Relaxed structures: ZrNb2Mn

A uniaxial stress strained ZrNb2Mn along [110]. Positive strain is tensile. Indices refer to the conventional cell of the ordered crystal (P4/mmm). The atoms and the rest of the lattice relaxed, so that the only stress is the imposed one.

ZrNb2Mn (P4/mmm), relaxed in PBEsol (GPAW):
{"group": "P4/mmm", "cell": {"a": 3.067, "c": 7.132}, "sites": [["Mn", "1b", 0, 0, 0.5], ["Nb", "2h", 0.5, 0.5, 0.2923], ["Zr", "1a", 0, 0, 0]]}

ZrNb2Mn (P4/mmm), relaxed in vdW-DF2 (VASP):
{"group": "P4/mmm", "cell": {"a": 3.163, "c": 7.384}, "sites": [["Mn", "1b", 0, 0, 0.5], ["Nb", "2h", 0.5, 0.5, 0.2937], ["Zr", "1a", 0, 0, 0]]}

ZrNb2Mn (P4/mmm), +1.5% uniaxial strain along [110], relaxed in r2SCAN (VASP):
{"group": "Cmmm", "cell": {"a": 4.314, "b": 4.428, "c": 7.274}, "sites": [["Mn", "2d", 0, 0, 0.5], ["Nb", "4l", 0, 0.5, 0.2954], ["Zr", "2a", 0, 0, 0]]}

ZrNb2Mn (P4/mmm), +1.5% uniaxial strain along [110], relaxed in PBEsol (GPAW):
{"group": "Cmmm", "cell": {"a": 4.293, "b": 4.406, "c": 7.095}, "sites": [["Mn", "2d", 0, 0, 0.5], ["Nb", "4l", 0, 0.5, 0.2914], ["Zr", "2a", 0, 0, 0]]}

ZrNb2Mn (P4/mmm), +1.5% uniaxial strain along [110], relaxed in vdW-DF2 (VASP):
{"group": "Cmmm", "cell": {"a": 4.425, "b": 4.541, "c": 7.363}, "sites": [["Mn", "2d", 0, 0, 0.5], ["Nb", "4l", 0, 0.5, 0.2934], ["Zr", "2a", 0, 0, 0]]}

ZrNb2Mn (P4/mmm), +3% uniaxial strain along [110], relaxed in r2SCAN (VASP):
{"group": "Cmmm", "cell": {"a": 4.274, "b": 4.493, "c": 7.247}, "sites": [["Mn", "2d", 0, 0, 0.5], ["Nb", "4l", 0, 0.5, 0.2949], ["Zr", "2a", 0, 0, 0]]}

ZrNb2Mn (P4/mmm), +3% uniaxial strain along [110], relaxed in PBEsol (GPAW):
{"group": "Cmmm", "cell": {"a": 4.254, "b": 4.471, "c": 7.068}, "sites": [["Mn", "2d", 0, 0, 0.5], ["Nb", "4l", 0, 0.5, 0.2909], ["Zr", "2a", 0, 0, 0]]}

ZrNb2Mn (P4/mmm), +3% uniaxial strain along [110], relaxed in vdW-DF2 (VASP):
{"group": "Cmmm", "cell": {"a": 4.382, "b": 4.608, "c": 7.343}, "sites": [["Mn", "2d", 0, 0, 0.5], ["Nb", "4l", 0, 0.5, 0.293], ["Zr", "2a", 0, 0, 0]]}

ZrNb2Mn (P4/mmm), +4.5% uniaxial strain along [110], relaxed in r2SCAN (VASP) (doubtful):
{"group": "Cmmm", "cell": {"a": 4.237, "b": 4.558, "c": 7.223}, "sites": [["Mn", "2d", 0, 0, 0.5], ["Nb", "4l", 0, 0.5, 0.2944], ["Zr", "2a", 0, 0, 0]]}

ZrNb2Mn (P4/mmm), +4.5% uniaxial strain along [110], relaxed in PBEsol (GPAW):
{"group": "Cmmm", "cell": {"a": 4.216, "b": 4.536, "c": 7.043}, "sites": [["Mn", "2d", 0, 0, 0.5], ["Nb", "4l", 0, 0.5, 0.2904], ["Zr", "2a", 0, 0, 0]]}

ZrNb2Mn (P4/mmm), +4.5% uniaxial strain along [110], relaxed in vdW-DF2 (VASP):
{"group": "Cmmm", "cell": {"a": 4.342, "b": 4.675, "c": 7.324}, "sites": [["Mn", "2d", 0, 0, 0.5], ["Nb", "4l", 0, 0.5, 0.2926], ["Zr", "2a", 0, 0, 0]]}

ZrNb2Mn (P4/mmm), +4.5% uniaxial strain along [110], other dimensions held, relaxed in r2SCAN (VASP):
{"group": "Cmmm", "cell": {"a": 4.362, "b": 4.558, "c": 7.292}, "sites": [["Mn", "2d", 0, 0, 0.5], ["Nb", "4l", 0, 0.5, 0.2957], ["Zr", "2a", 0, 0, 0]]}

ZrNb2Mn (P4/mmm), +4.5% uniaxial strain along [110], other dimensions held, relaxed in PBEsol (GPAW):
{"group": "Cmmm", "cell": {"a": 4.34, "b": 4.536, "c": 7.119}, "sites": [["Mn", "2d", 0, 0, 0.5], ["Nb", "4l", 0, 0.5, 0.292], ["Zr", "2a", 0, 0, 0]]}

ZrNb2Mn (P4/mmm), +4.5% uniaxial strain along [110], other dimensions held, relaxed in vdW-DF2 (VASP):
{"group": "Cmmm", "cell": {"a": 4.474, "b": 4.675, "c": 7.382}, "sites": [["Mn", "2d", 0, 0, 0.5], ["Nb", "4l", 0, 0.5, 0.2936], ["Zr", "2a", 0, 0, 0]]}
